Relaxed structures: CsZn4P3

In CsZn4P3, one Cs atom in 4 was replaced by K, Sr or Ba. All runs used one cell of 32 atoms, in which the atoms and the lattice relaxed.

CsZn4P3 (P4/mmm), relaxed in r2SCAN+SOC:
{"group": "P4/mmm", "cell": {"a": 4.057, "c": 10.419}, "sites": [["Cs", "1a", 0, 0, 0], ["P", "1b", 0, 0, 0.5], ["P", "2h", 0.5, 0.5, 0.2271], ["Zn", "4i", 0, 0.5, 0.349]]}

CsZn4P3 (P4/mmm), relaxed in HSE06:
{"group": "P4/mmm", "cell": {"a": 4.092, "c": 10.454}, "sites": [["Cs", "1a", 0, 0, 0], ["P", "1b", 0, 0, 0.5], ["P", "2h", 0.5, 0.5, 0.227], ["Zn", "4i", 0, 0.5, 0.3487]]}

CsZn4P3 (P4/mmm), relaxed in LC-ωPBE:
{"group": "P4/mmm", "cell": {"a": 4.013, "c": 10.336}, "sites": [["Cs", "1a", 0, 0, 0], ["P", "1b", 0, 0, 0.5], ["P", "2h", 0.5, 0.5, 0.2282], ["Zn", "4i", 0, 0.5, 0.3494]]}

K substituting for Cs in CsZn4P3 (P4/mmm), 1 in 4, relaxed in r2SCAN:
{"group": "I4/mmm", "cell": {"a": 8.099, "c": 20.621}, "sites": [["Cs", "2b", 0, 0, 0.5], ["Cs", "4c", 0, 0.5, 0], ["K", "2a", 0, 0, 0], ["P", "4d", 0, 0.5, 0.25], ["P", "4e", 0, 0, 0.2521], ["P", "16m", 0.2473, 0.2473, 0.1118], ["Zn", "16n", 0, 0.2491, 0.1753], ["Zn", "16n", 0, 0.2514, 0.3279]]}

K substituting for Cs in CsZn4P3 (P4/mmm), 1 in 4, relaxed in PBEsol:
{"group": "I4/mmm", "cell": {"a": 8.027, "c": 20.258}, "sites": [["Cs", "2b", 0, 0, 0.5], ["Cs", "4c", 0, 0.5, 0], ["K", "2a", 0, 0, 0], ["P", "4d", 0, 0.5, 0.25], ["P", "4e", 0, 0, 0.2522], ["P", "16m", 0.2473, 0.2473, 0.1091], ["Zn", "16n", 0, 0.249, 0.1745], ["Zn", "16n", 0, 0.2515, 0.3286]]}

K substituting for Cs in CsZn4P3 (P4/mmm), 1 in 4, relaxed in r2SCAN+SOC:
{"group": "I4/mmm", "cell": {"a": 8.098, "c": 20.625}, "sites": [["Cs", "2b", 0, 0, 0.5], ["Cs", "4c", 0, 0.5, 0], ["K", "2a", 0, 0, 0], ["P", "4d", 0, 0.5, 0.25], ["P", "4e", 0, 0, 0.2521], ["P", "16m", 0.2473, 0.2473, 0.1118], ["Zn", "16n", 0, 0.2491, 0.1753], ["Zn", "16n", 0, 0.2514, 0.3279]]}

K substituting for Cs in CsZn4P3 (P4/mmm), 1 in 4, relaxed in HSE06:
{"group": "I4/mmm", "cell": {"a": 8.167, "c": 20.714}, "sites": [["Cs", "2b", 0, 0, 0.5], ["Cs", "4c", 0, 0.5, 0], ["K", "2a", 0, 0, 0], ["P", "4d", 0, 0.5, 0.25], ["P", "4e", 0, 0, 0.2517], ["P", "16m", 0.2477, 0.2477, 0.1119], ["Zn", "16n", 0, 0.2491, 0.1748], ["Zn", "16n", 0, 0.2512, 0.3277]]}

K substituting for Cs in CsZn4P3 (P4/mmm), 1 in 4, relaxed in LC-ωPBE:
{"group": "I4/mmm", "cell": {"a": 8.012, "c": 20.486}, "sites": [["Cs", "2b", 0, 0, 0.5], ["Cs", "4c", 0, 0.5, 0], ["K", "2a", 0, 0, 0], ["P", "4d", 0, 0.5, 0.25], ["P", "4e", 0, 0, 0.252], ["P", "16m", 0.2474, 0.2474, 0.1126], ["Zn", "16n", 0, 0.2493, 0.1757], ["Zn", "16n", 0, 0.2511, 0.3278]]}

Sr substituting for Cs in CsZn4P3 (P4/mmm), 1 in 4, relaxed in r2SCAN:
{"group": "I4/mmm", "cell": {"a": 8.193, "c": 19.672}, "sites": [["Cs", "2b", 0, 0, 0.5], ["Cs", "4c", 0, 0.5, 0], ["P", "4d", 0, 0.5, 0.25], ["P", "4e", 0, 0, 0.259], ["P", "16m", 0.2407, 0.2407, 0.1094], ["Sr", "2a", 0, 0, 0], ["Zn", "16n", 0, 0.2459, 0.1795], ["Zn", "16n", 0, 0.2568, 0.3318]]}

Sr substituting for Cs in CsZn4P3 (P4/mmm), 1 in 4, relaxed in PBEsol:
{"group": "I4/mmm", "cell": {"a": 8.119, "c": 19.327}, "sites": [["Cs", "2b", 0, 0, 0.5], ["Cs", "4c", 0, 0.5, 0], ["P", "4d", 0, 0.5, 0.25], ["P", "4e", 0, 0, 0.2598], ["P", "16m", 0.2403, 0.2403, 0.1067], ["Sr", "2a", 0, 0, 0], ["Zn", "16n", 0, 0.2452, 0.1789], ["Zn", "16n", 0, 0.2575, 0.3328]]}

Sr substituting for Cs in CsZn4P3 (P4/mmm), 1 in 4, relaxed in r2SCAN+SOC:
{"group": "I4/mmm", "cell": {"a": 8.192, "c": 19.674}, "sites": [["Cs", "2b", 0, 0, 0.5], ["Cs", "4c", 0, 0.5, 0], ["P", "4d", 0, 0.5, 0.25], ["P", "4e", 0, 0, 0.2591], ["P", "16m", 0.2406, 0.2406, 0.1094], ["Sr", "2a", 0, 0, 0], ["Zn", "16n", 0, 0.2458, 0.1795], ["Zn", "16n", 0, 0.2568, 0.3318]]}

Ba substituting for Cs in CsZn4P3 (P4/mmm), 1 in 4, relaxed in r2SCAN:
{"group": "I4/mmm", "cell": {"a": 8.211, "c": 19.778}, "sites": [["Ba", "2a", 0, 0, 0], ["Cs", "2b", 0, 0, 0.5], ["Cs", "4c", 0, 0.5, 0], ["P", "4d", 0, 0.5, 0.25], ["P", "4e", 0, 0, 0.257], ["P", "16m", 0.243, 0.243, 0.1105], ["Zn", "16n", 0, 0.2468, 0.1787], ["Zn", "16n", 0, 0.2551, 0.33]]}

Ba substituting for Cs in CsZn4P3 (P4/mmm), 1 in 4, relaxed in PBEsol:
{"group": "I4/mmm", "cell": {"a": 8.138, "c": 19.413}, "sites": [["Ba", "2a", 0, 0, 0], ["Cs", "2b", 0, 0, 0.5], ["Cs", "4c", 0, 0.5, 0], ["P", "4d", 0, 0.5, 0.25], ["P", "4e", 0, 0, 0.2576], ["P", "16m", 0.2428, 0.2428, 0.1077], ["Zn", "16n", 0, 0.2462, 0.1779], ["Zn", "16n", 0, 0.2557, 0.331]]}

Ba substituting for Cs in CsZn4P3 (P4/mmm), 1 in 4, relaxed in r2SCAN+SOC:
{"group": "I4/mmm", "cell": {"a": 8.211, "c": 19.779}, "sites": [["Ba", "2a", 0, 0, 0], ["Cs", "2b", 0, 0, 0.5], ["Cs", "4c", 0, 0.5, 0], ["P", "4d", 0, 0.5, 0.25], ["P", "4e", 0, 0, 0.257], ["P", "16m", 0.2429, 0.2429, 0.1105], ["Zn", "16n", 0, 0.2468, 0.1788], ["Zn", "16n", 0, 0.2551, 0.3301]]}
